Computed properties of PbCd3Se2S2 (P1)

This crystal was modelled from PbCd3S4 (Cm; itself made from CdS by substitution) by replacing 50% of the S by Se in an ordered pattern, then rearranging the Se and S atoms into a pattern of space group P1.

Our DFT code relaxed the cell in PBEsol, with our DFT code's soft PAW datasets, plane waves to 420 eV, Gaussian smearing of 0.02 eV. That geometry also served for the hybrid HSE06 (VASP).

Computing times, on virtual CPUs of a shared AMD EPYC server
Method | k-points | One run
PBEsol (our DFT code) | 4×3×4 | 4.2 min on 1 CPU
r2SCAN (VASP) | 4×3×4 | not given
MVS (VASP) | 4×3×4 | not given
HSE06 (VASP) | 2×2×2 | not given
DD-r2SCANH (our DFT code) | 2×2×2 | 98 s on 2 CPUs
One run is the wall time to compute the 16-atom cell from scratch, at fixed geometry with those k-points, plus any analysis of its bands, orbitals and charges, which differs between methods. One run of DD-r2SCANH (our DFT code) leaves out the run for its permittivity.

An atom moved by 1.2 Å as the cell relaxed, so its bonds may not be those that it was built with. The cell's proportions changed by 24% as it relaxed. Spin-orbit coupling is left out of the properties listed below, though the crystal holds Pb. The formation energy's elemental references include the S8 molecule.

Method | Band gap (eV) | Formation energy (eV/atom) | Volume per atom (Å³)
PBEsol | 1.10 | −0.513 | 26.79
HSE06 | 1.97 | n/a | n/a

In PBEsol the gap is indirect; the valence edge is mainly Se p and S p. The machine-learned potential SevenNet-l3i5 disagrees on the volume per atom, giving 29.15 Å³.

At 0 K, the machine-learned potential SevenNet-l3i5 finds no imaginary vibration at the zone centre. In PBEsol another ordering, of space group P1, lies 7 meV/atom lower.

The crystal is triclinic, P1 (No. 1), with a = 7.977 Å, b = 8.239 Å, c = 8.351 Å, α = 118.6°, β = 108.7°, γ = 97.7°. Its sites are Se (0.885, 0.286, 0.595), (0.384, 0.927, 0.526), (0.840, 0.665, 0.070), (0.353, 0.379, 0.034); S (0.884, 0.787, 0.609), (0.390, 0.428, 0.529), (0.840, 0.176, 0.071), (0.359, 0.878, 0.028); Cd (0.518, 0.146, 0.414), (0.532, 0.646, 0.437), (0.486, 0.086, 0.915), (0.471, 0.582, 0.899), (0.003, 0.681, 0.849), (0.981, 0.163, 0.839); Pb (0.044, 0.588, 0.360), (0.046, 0.089, 0.333).